Relaxed structures: IrCoPtAl

The amount of Ge in IrCoPtAl was varied, by putting it in place of one Al atom in cells of 32 and 16 atoms. In each cell the atoms and the lattice relaxed.

Ge substituting for Al in IrCoPtAl (P4mm), 12.5% Ge, spin-polarized, relaxed in r2SCAN:
{"group": "I4mm", "cell": {"a": 7.948, "c": 13.802}, "sites": [["Al", "2a", 0, 0, 0.7537], ["Al", "4b", 0, 0.5, 0.253], ["Al", "8c", 0.2471, 0.2471, 0.754], ["Co", "2a", 0, 0, 0.4941], ["Co", "2a", 0, 0, 0.9935], ["Co", "4b", 0, 0.5, 0.4942], ["Co", "8c", 0.2499, 0.2499, 0.9963], ["Ge", "2a", 0, 0, 0.2568], ["Ir", "8d", 0, 0.25, 0.8733], ["Ir", "8d", 0, 0.2507, 0.3714], ["Pt", "8d", 0, 0.2498, 0.6278], ["Pt", "8d", 0, 0.25, 0.1291]]}

Ge substituting for Al in IrCoPtAl (P4mm), 12.5% Ge, spin-polarized, relaxed in PBEsol:
{"group": "I4mm", "cell": {"a": 7.835, "c": 13.91}, "sites": [["Al", "2a", 0, 0, 0.7529], ["Al", "4b", 0, 0.5, 0.2524], ["Al", "8c", 0.2477, 0.2477, 0.7524], ["Co", "2a", 0, 0, 0.4951], ["Co", "2a", 0, 0, 0.9945], ["Co", "4b", 0, 0.5, 0.4951], ["Co", "8c", 0.2498, 0.2498, 0.4948], ["Ge", "2a", 0, 0, 0.2553], ["Ir", "8d", 0, 0.25, 0.8768], ["Ir", "8d", 0, 0.2504, 0.3761], ["Pt", "8d", 0, 0.2498, 0.6258], ["Pt", "8d", 0, 0.2502, 0.1259]]}

Ge substituting for Al in IrCoPtAl (P4mm), 25% Ge, spin-polarized, relaxed in r2SCAN:
{"group": "I4mm", "cell": {"a": 5.62, "c": 13.849}, "sites": [["Al", "2a", 0, 0, 0.753], ["Al", "4b", 0, 0.5, 0.2537], ["Co", "2a", 0, 0, 0.4962], ["Co", "2a", 0, 0, 0.9927], ["Co", "4b", 0, 0.5, 0.4962], ["Ge", "2a", 0, 0, 0.2571], ["Ir", "8c", 0.2498, 0.2498, 0.8719], ["Pt", "8c", 0.2498, 0.2498, 0.1284]]}

Ge substituting for Al in IrCoPtAl (P4mm), 25% Ge, spin-polarized, relaxed in PBEsol:
{"group": "I4mm", "cell": {"a": 5.54, "c": 13.942}, "sites": [["Al", "2a", 0, 0, 0.7524], ["Al", "4b", 0, 0.5, 0.2523], ["Co", "2a", 0, 0, 0.4965], ["Co", "2a", 0, 0, 0.9939], ["Co", "4b", 0, 0.5, 0.4946], ["Ge", "2a", 0, 0, 0.2556], ["Ir", "8c", 0.2499, 0.2499, 0.8762], ["Pt", "8c", 0.25, 0.25, 0.6258]]}

Ge substituting for Al in IrCoPtAl (P4mm), 25% Ge, spin-polarized, relaxed in HISS:
{"group": "I4mm", "cell": {"a": 5.762, "c": 13.409}, "sites": [["Al", "2a", 0, 0, 0.7552], ["Al", "4b", 0, 0.5, 0.2553], ["Co", "2a", 0, 0, 0.4984], ["Co", "2a", 0, 0, 0.994], ["Co", "4b", 0, 0.5, 0.4949], ["Ge", "2a", 0, 0, 0.2604], ["Ir", "8c", 0.2499, 0.2499, 0.8656], ["Pt", "8c", 0.2491, 0.2491, 0.1323]]}
